Monoclinic Sr2Mg2Ag4Al3In from first principles

This crystal was built from SrMgAg2In2 (P-3m1) by replacing 75% of the In by Al in an ordered pattern.

Our DFT code relaxed the cell in r2SCAN, with our DFT code's soft PAW datasets, plane waves to 500 eV, Gaussian smearing of 0.1 eV. A copy was also relaxed with PBEsol (our DFT code), the machine-learned potential PET-MAD-S 1.6 and SOGGA (VASP).

Computing times, on virtual CPUs of a shared AMD EPYC server
Method | k-points | One run
r2SCAN (our DFT code) | 7×7×7 | 3.1 min on 2 CPUs
PBEsol (our DFT code) | 7×7×7 | 3.4 min on 1 CPU
SOGGA (VASP) | 7×7×7 | not given
r2SCAN+D4 (our DFT code) | 7×7×7 | 84 s on 2 CPUs
HSE06 (our DFT code) | 7×7×7 | 92 s on 16 CPUs
PET-MAD-S 1.6 | n/a | under 1 s on 1 CPU
One run is the wall time to compute the 12-atom cell from scratch, at fixed geometry with those k-points, plus any analysis of its bands, orbitals and charges, which differs between methods.

SOGGA is a GGA for solids, which keeps the gradient expansion to second order. The density of states is a broadened average over interpolated bands, and can be 20% or more from the value at the Fermi level itself.

The crystal is monoclinic (Cm). Its primitive cell in extended XYZ format, in Å:
12
Lattice="-3.9788 0 -2.2972 -3.9683 0.0019 6.8733 3.9727 7.5951 -2.2866" pbc="T T T"
Mg 0.001 3.83 -0.002
Mg -3.974 3.84 2.289
Sr -3.955 7.55 2.255
Sr -0.018 7.578 0.031
Ag -5.243 2.465 4.487
Ag -1.378 2.494 2.387
Ag 1.32 5.186 -2.286
Ag -2.652 5.199 -0.001
Al -1.329 5.249 -2.293
Al -1.32 5.247 2.286
Al -2.66 2.357 4.608
In -2.64 2.183 -0.021

Property | r2SCAN | PBEsol | PET-MAD-S 1.6 | SOGGA
Formation energy (eV/atom) | −0.262 | −0.259 | −0.265 | −0.223
Volume per atom (Å³) | 23.08 | 22.45 | 22.99 | 22.29
Bulk modulus (GPa) | n/a | 55 | 52 | n/a
Density of states within 0.4 eV of E_F (states/eV per atom) | 0.37 | 0.41 | n/a | 0.41
Shear modulus (GPa) | n/a | 29 | 26 | n/a
Debye temperature from elasticity (K) | n/a | 276 | 264 | n/a

It has no band gap in r2SCAN. It has none in HSE06 either.

At 0 K, r2SCAN finds no imaginary vibration at the zone centre.